LaRhNiZn (R3m)

The starting structure is a calculated one from the Alexandria database (agm005212320).

The geometry is from r2SCAN (our DFT code, 500 eV cutoff) under symmetry constraints. Values from the hybrid HSE06 (our DFT code) follow a separate relaxation.

Computing times, on virtual CPUs of a shared AMD EPYC server
Method | k-points | One run
r2SCAN (our DFT code) | 11×11×11 | 97 s on 1 CPU
r2SCAN+SOC (our DFT code) | 11×11×11 | 2.8 min on 6 CPUs
TM (VASP) | 11×11×11 | not given
HSE03 (our DFT code) | 9×9×9 | 1.8 min on 6 CPUs
HSE06 (our DFT code) | 9×9×9 | 81 s on 6 CPUs
PBEsol+DMFT (w2dynamics) | 12×12×12 | not given
One run is the wall time to compute the 4-atom cell from scratch, at fixed geometry with those k-points, plus any analysis of its bands, orbitals and charges, which differs between methods. DMFT's k-points and times are for primitive cells, which can have fewer atoms, and one run covers its bands and all the iterations of its loop.

The properties listed below are for a state with no moment on Ni. The plasma energy is the unscreened one, from the bands' slopes on the Fermi surface, which was sampled on a fine grid of its own, and not on the k-mesh. It is not the plasmon's energy, which is shifted by transitions between bands. Among metals that have been measured, Drude fits to optical data mostly come within 10% of such values for simple and noble metals. They are up to about 40% lower for transition metals and their compounds, and lower still for strongly correlated ones. The mean over directions is a root mean square, and can be far from the value in any one direction: here the values in the basal plane and along c differ by a factor of up to 1.6. The resistivity is only the part that phonons cause in a perfect, ordered crystal, by the Boltzmann equation with harmonic phonons and no thermal expansion. In tests, half of 74 compounds measured 1.1 to 2 times r2SCAN's value, or 1.2 to 2.1 times PBEsol's, in part from their defects. A quarter measured more, carbides often several times as much, and a few about a third less than was computed. The mean over directions is the inverse of the mean conductivity, and is near a polycrystal's value. HSE06 tends to make a metal's bands too wide and its moments too large, so a GGA is often nearer to measurement.

The crystal is trigonal (R3m). Its primitive cell in POSCAR format:
LaRhNiZn
1.0
-2.1541 3.7311 0
2.1541 3.7311 0
-2.1541 -1.2437 -4.7707
Ni Zn Rh La
1 1 1 1
Direct
0.81 0.3799 0.5699
0.5 0.0001 0.5001
0.1973 0.6054 0.4081
0.9997 0.0006 0.0009

Property | r2SCAN | HSE06
Formation energy (eV/atom) | −0.485 | −0.543
Volume per atom (Å³) | 19.17 | 18.99
Resistivity from phonons at 300 K (mean over directions), in μΩ cm | 38.7 | n/a
Drude plasma energy (mean over directions), in eV | 4.49 | n/a

It has no band gap in r2SCAN. It has none in HSE03 or HSE06 either. Dynamical mean-field theory (PBEsol+DMFT in w2dynamics; U = 8.5 eV and J = 0.93 eV on Ni d; U = 4.5 eV and J = 0.67 eV on Rh d; no 4f states) describes the paramagnet at 600 K. Such results depend on U and J. The paramagnet is a Fermi liquid. It has a mass enhancement of 1.2 and no large unscreened d moment.

At 0 K, r2SCAN finds no imaginary vibration in a supercell of 256 atoms.